Relaxed structures: PbI2

In a sheet of PbI2, a fraction x of the I atoms was replaced by Cl. Every composition used one cell of 9 atoms with 6 of these sites, and the atoms and the in-plane lattice relaxed.

A sheet of Pb3I5Cl, relaxed in PBEsol:
9
Lattice="6.7426 -3.8928 0 0 7.7856 0 0 0 16.7353" pbc="T T F"
I 4.495 -2.595 6.431
I 0 5.19 6.431
Cl 2.248 1.298 6.937
Pb 2.248 -1.257 8.306
Pb 0.035 2.575 8.306
Pb 4.46 2.575 8.306
I 4.542 -0.027 10.197
I 2.248 3.947 10.197
I 6.696 3.866 10.197

A sheet of PbICl, relaxed in PBEsol:
9
Lattice="6.6153 -3.8194 0 -0.0034 7.6328 0 0 0 16.5826" pbc="T T F"
I 6.548 1.307 6.303
Cl 4.452 -2.536 6.817
Cl 2.216 1.23 6.817
Pb 2.234 -1.288 8.221
Pb 0.026 2.526 8.221
Pb 4.351 2.575 8.247
Cl 2.147 3.848 9.659
I 4.457 0.003 10.169
I 0.016 7.589 10.169

A sheet of Pb3ICl5, relaxed in PBEsol:
9
Lattice="6.4974 -3.7513 0 0 7.5025 0 0 0 16.4299" pbc="T T F"
Cl 4.332 -2.451 6.695
Cl 2.209 1.225 6.695
Cl 6.454 1.225 6.695
Pb 0.023 2.488 8.152
Pb 4.332 2.527 8.152
Pb 2.143 6.239 8.152
Cl 0 0 9.627
Cl 2.166 3.751 9.627
I 4.332 0 10.14
